Relaxed structures: TiAs

Hydrostatic pressure was applied to TiAs. The atoms and the lattice relaxed at each pressure.

TiAs (P63/mmc), relaxed in optB88-vdW (VASP):
{"group": "P6_3/mmc", "cell": {"a": 3.683, "c": 6.077}, "sites": [["As", "2c", "1/3", "2/3", 0.25], ["Ti", "2a", 0, 0, 0]]}

TiAs (P63/mmc), relaxed in vdW-DF3-opt1 (Quantum ESPRESSO):
{"group": "P6_3/mmc", "cell": {"a": 3.64, "c": 6.051}, "sites": [["As", "2c", "1/3", "2/3", 0.25], ["Ti", "2a", 0, 0, 0]]}

TiAs (P63/mmc), relaxed in r2SCAN+rVV10 (VASP):
{"group": "P6_3/mmc", "cell": {"a": 3.663, "c": 6.037}, "sites": [["As", "2c", "1/3", "2/3", 0.25], ["Ti", "2a", 0, 0, 0]]}

TiAs (P63/mmc), relaxed in HSE06 (our DFT code):
{"group": "P6_3/mmc", "cell": {"a": 3.668, "c": 5.96}, "sites": [["As", "2c", "1/3", "2/3", 0.25], ["Ti", "2a", 0, 0, 0]]}

TiAs (P63/mmc), at 2 GPa, relaxed in r2SCAN (our DFT code):
{"group": "P6_3/mmc", "cell": {"a": 3.649, "c": 6.017}, "sites": [["As", "2c", "1/3", "2/3", 0.25], ["Ti", "2a", 0, 0, 0]]}

TiAs (P63/mmc), at 2 GPa, relaxed in PBEsol (our DFT code):
{"group": "P6_3/mmc", "cell": {"a": 3.585, "c": 6.05}, "sites": [["As", "2c", "1/3", "2/3", 0.25], ["Ti", "2a", 0, 0, 0]]}

TiAs (P63/mmc), at 2 GPa, relaxed in optB88-vdW (VASP):
{"group": "P6_3/mmc", "cell": {"a": 3.657, "c": 6.061}, "sites": [["As", "2c", "1/3", "2/3", 0.25], ["Ti", "2a", 0, 0, 0]]}

TiAs (P63/mmc), at 2 GPa, relaxed in vdW-DF3-opt1 (Quantum ESPRESSO):
{"group": "P6_3/mmc", "cell": {"a": 3.616, "c": 6.037}, "sites": [["As", "2c", "1/3", "2/3", 0.25], ["Ti", "2a", 0, 0, 0]]}

TiAs (P63/mmc), at 2 GPa, relaxed in r2SCAN+rVV10 (VASP):
{"group": "P6_3/mmc", "cell": {"a": 3.64, "c": 6.021}, "sites": [["As", "2c", "1/3", "2/3", 0.25], ["Ti", "2a", 0, 0, 0]]}

TiAs (P63/mmc), at 2 GPa, relaxed in HSE06 (our DFT code):
{"group": "P6_3/mmc", "cell": {"a": 3.641, "c": 5.956}, "sites": [["As", "2c", "1/3", "2/3", 0.25], ["Ti", "2a", 0, 0, 0]]}

TiAs (P63/mmc), at 2 GPa, relaxed in LDA (CP2K):
{"group": "P6_3/mmc", "cell": {"a": 3.561, "c": 5.995}, "sites": [["As", "2c", "1/3", "2/3", 0.25], ["Ti", "2a", 0, 0, 0]]}

TiAs (P63/mmc), at 4 GPa, relaxed in r2SCAN (our DFT code):
{"group": "P6_3/mmc", "cell": {"a": 3.627, "c": 6.002}, "sites": [["As", "2c", "1/3", "2/3", 0.25], ["Ti", "2a", 0, 0, 0]]}

TiAs (P63/mmc), at 4 GPa, relaxed in PBEsol (our DFT code):
{"group": "P6_3/mmc", "cell": {"a": 3.56, "c": 6.044}, "sites": [["As", "2c", "1/3", "2/3", 0.25], ["Ti", "2a", 0, 0, 0]]}

TiAs (P63/mmc), at 4 GPa, relaxed in optB88-vdW (VASP):
{"group": "P6_3/mmc", "cell": {"a": 3.632, "c": 6.047}, "sites": [["As", "2c", "1/3", "2/3", 0.25], ["Ti", "2a", 0, 0, 0]]}

TiAs (P63/mmc), at 4 GPa, relaxed in vdW-DF3-opt1 (Quantum ESPRESSO):
{"group": "P6_3/mmc", "cell": {"a": 3.593, "c": 6.026}, "sites": [["As", "2c", "1/3", "2/3", 0.25], ["Ti", "2a", 0, 0, 0]]}

TiAs (P63/mmc), at 4 GPa, relaxed in r2SCAN+rVV10 (VASP):
{"group": "P6_3/mmc", "cell": {"a": 3.618, "c": 6.006}, "sites": [["As", "2c", "1/3", "2/3", 0.25], ["Ti", "2a", 0, 0, 0]]}

TiAs (P63/mmc), at 4 GPa, relaxed in HSE06 (our DFT code):
{"group": "P6_3/mmc", "cell": {"a": 3.616, "c": 5.95}, "sites": [["As", "2c", "1/3", "2/3", 0.25], ["Ti", "2a", 0, 0, 0]]}

TiAs (P63/mmc), at 4 GPa, relaxed in LDA (CP2K):
{"group": "P6_3/mmc", "cell": {"a": 3.538, "c": 5.987}, "sites": [["As", "2c", "1/3", "2/3", 0.25], ["Ti", "2a", 0, 0, 0]]}

TiAs (P63/mmc), at 6 GPa, relaxed in r2SCAN (our DFT code):
{"group": "P6_3/mmc", "cell": {"a": 3.606, "c": 5.988}, "sites": [["As", "2c", "1/3", "2/3", 0.25], ["Ti", "2a", 0, 0, 0]]}

TiAs (P63/mmc), at 6 GPa, relaxed in PBEsol (our DFT code):
{"group": "P6_3/mmc", "cell": {"a": 3.534, "c": 6.048}, "sites": [["As", "2c", "1/3", "2/3", 0.25], ["Ti", "2a", 0, 0, 0]]}

TiAs (P63/mmc), at 6 GPa, relaxed in optB88-vdW (VASP):
{"group": "P6_3/mmc", "cell": {"a": 3.609, "c": 6.036}, "sites": [["As", "2c", "1/3", "2/3", 0.25], ["Ti", "2a", 0, 0, 0]]}

TiAs (P63/mmc), at 6 GPa, relaxed in vdW-DF3-opt1 (Quantum ESPRESSO):
{"group": "P6_3/mmc", "cell": {"a": 3.571, "c": 6.016}, "sites": [["As", "2c", "1/3", "2/3", 0.25], ["Ti", "2a", 0, 0, 0]]}

TiAs (P63/mmc), at 6 GPa, relaxed in r2SCAN+rVV10 (VASP):
{"group": "P6_3/mmc", "cell": {"a": 3.598, "c": 5.992}, "sites": [["As", "2c", "1/3", "2/3", 0.25], ["Ti", "2a", 0, 0, 0]]}

TiAs (P63/mmc), at 6 GPa, relaxed in HSE06 (our DFT code):
{"group": "P6_3/mmc", "cell": {"a": 3.594, "c": 5.943}, "sites": [["As", "2c", "1/3", "2/3", 0.25], ["Ti", "2a", 0, 0, 0]]}

TiAs (P63/mmc), at 6 GPa, relaxed in LDA (CP2K):
{"group": "P6_3/mmc", "cell": {"a": 3.515, "c": 5.986}, "sites": [["As", "2c", "1/3", "2/3", 0.25], ["Ti", "2a", 0, 0, 0]]}

TiAs (P63/mmc), at 8 GPa, relaxed in r2SCAN (our DFT code):
{"group": "P6_3/mmc", "cell": {"a": 3.586, "c": 5.976}, "sites": [["As", "2c", "1/3", "2/3", 0.25], ["Ti", "2a", 0, 0, 0]]}

TiAs (P63/mmc), at 8 GPa, relaxed in PBEsol (our DFT code):
{"group": "P6_3/mmc", "cell": {"a": 3.506, "c": 6.06}, "sites": [["As", "2c", "1/3", "2/3", 0.25], ["Ti", "2a", 0, 0, 0]]}

TiAs (P63/mmc), at 8 GPa, relaxed in optB88-vdW (VASP):
{"group": "P6_3/mmc", "cell": {"a": 3.586, "c": 6.027}, "sites": [["As", "2c", "1/3", "2/3", 0.25], ["Ti", "2a", 0, 0, 0]]}

TiAs (P63/mmc), at 8 GPa, relaxed in vdW-DF3-opt1 (Quantum ESPRESSO):
{"group": "P6_3/mmc", "cell": {"a": 3.549, "c": 6.008}, "sites": [["As", "2c", "1/3", "2/3", 0.25], ["Ti", "2a", 0, 0, 0]]}

TiAs (P63/mmc), at 8 GPa, relaxed in r2SCAN+rVV10 (VASP):
{"group": "P6_3/mmc", "cell": {"a": 3.578, "c": 5.98}, "sites": [["As", "2c", "1/3", "2/3", 0.25], ["Ti", "2a", 0, 0, 0]]}

TiAs (P63/mmc), at 8 GPa, relaxed in HSE06 (our DFT code):
{"group": "P6_3/mmc", "cell": {"a": 3.573, "c": 5.937}, "sites": [["As", "2c", "1/3", "2/3", 0.25], ["Ti", "2a", 0, 0, 0]]}

TiAs (P63/mmc), at 8 GPa, relaxed in LDA (CP2K):
{"group": "P6_3/mmc", "cell": {"a": 3.489, "c": 5.996}, "sites": [["As", "2c", "1/3", "2/3", 0.25], ["Ti", "2a", 0, 0, 0]]}
